Relaxed structures: Y3ScO6

In Y3ScO6, one Y atom in 9 (site 2 of 3) was replaced by Hf or Bi. All runs used one cell of 30 atoms, in which the atoms and the lattice relaxed.

Hf substituting for Y (site 2 of 3) in Y3ScO6 (R3), 1 in 9, relaxed in PBEsol (Quantum ESPRESSO):
30
Lattice="-5.6174 0 0 2.8087 -4.8648 0 0 0 14.5691" pbc="T T T"
Y -2.809 -1.622 0.377
O 0.75 -4.655 1.302
O -1.598 -3.187 1.302
O 0.848 -1.888 1.302
Y 0 0 2.065
Sc 0 -3.243 2.762
O -1.184 -4.702 3.743
O 1.855 -3.54 3.743
O -0.671 -1.488 3.743
Y -2.809 -1.622 4.464
Hf 0 0 5.172
O -2.13 -3.148 6.089
O -4.47 -1.446 6.089
O -1.826 -0.27 6.089
Y 0 -3.243 6.852
Sc -2.809 -1.622 7.578
O -0.719 -4.756 8.454
O 1.67 -3.11 8.454
O -0.95 -1.864 8.454
Y 0 0 9.233
Y 0 -3.243 10.068
O 1.212 -4.838 10.94
O -1.987 -3.496 10.94
O 0.775 -1.396 10.94
Y -2.809 -1.622 11.747
Sc 0 0 12.411
O -3.546 -3.154 13.355
O -1.113 -1.493 13.355
O -3.768 -0.217 13.355
Y 0 -3.243 14.162

Bi substituting for Y (site 2 of 3) in Y3ScO6 (R3), 1 in 9, relaxed in PBEsol (Quantum ESPRESSO):
30
Lattice="-5.6628 0 0 2.8314 -4.9042 0 0 0 14.7551" pbc="T T T"
Y -2.831 -1.635 0.376
O 0.786 -4.676 1.236
O -1.611 -3.247 1.236
O 0.825 -1.886 1.236
Y 0 0 2.055
Sc 0 -3.269 2.7
O -1.091 -4.798 3.615
O 1.87 -3.45 3.615
O -0.779 -1.56 3.615
Y -2.831 -1.635 4.496
Bi 0 0 5.326
O -1.981 -2.953 6.204
O -4.399 -1.712 6.204
O -2.115 -0.239 6.204
Y 0 -3.269 7.062
Sc -2.831 -1.635 7.707
O -0.752 -4.817 8.641
O 1.717 -3.147 8.641
O -0.965 -1.844 8.641
Y 0 0 9.46
Y 0 -3.269 10.247
O 1.217 -4.858 11.136
O -1.984 -3.529 11.136
O 0.767 -1.421 11.136
Y -2.831 -1.635 11.922
Sc 0 0 12.615
O -3.568 -3.17 13.519
O -1.133 -1.505 13.519
O -3.793 -0.229 13.519
Y 0 -3.269 14.308
